Relaxed structures: ZnS

Shear strain was applied to ZnS between [11-20] and [1-100]. The strain is the decrease of the right angle between them, in hundredths of a radian. Only the atoms relaxed in the strained cells.

ZnS (P63mc), +1.5% shear strain between [11-20] and [1-100], relaxed in PBEsol:
{"group": "P2_1", "cell": {"a": 3.76, "b": 12.392, "c": 3.785, "beta": 119.35}, "sites": [["S", "2a", 0, 0.6872, 0.9993], ["S", "2a", 0.3335, 0.4376, 0.6607], ["Zn", "2a", 0.0001, 0.5001, 0.9976], ["Zn", "2a", 0.3333, 0.2501, 0.6639]]}

ZnS (P63mc), +3% shear strain between [11-20] and [1-100], relaxed in PBEsol:
{"group": "P2_1", "cell": {"a": 3.736, "b": 12.392, "c": 3.785, "beta": 118.71}, "sites": [["S", "2a", 0.0001, 0.6872, 0.9986], ["S", "2a", 0.3339, 0.4376, 0.6549], ["Zn", "2a", 0.0004, 0.5001, 0.9952], ["Zn", "2a", 0.3334, 0.2501, 0.6611]]}

ZnS (P63mc), +4.5% shear strain between [11-20] and [1-100], relaxed in PBEsol:
{"group": "P2_1", "cell": {"a": 3.711, "b": 12.392, "c": 3.786, "beta": 118.05}, "sites": [["S", "2a", 0.0002, 0.6872, 0.9979], ["S", "2a", 0.3347, 0.4375, 0.6492], ["Zn", "2a", 0.001, 0.5002, 0.993], ["Zn", "2a", 0.3336, 0.2501, 0.6584]]}
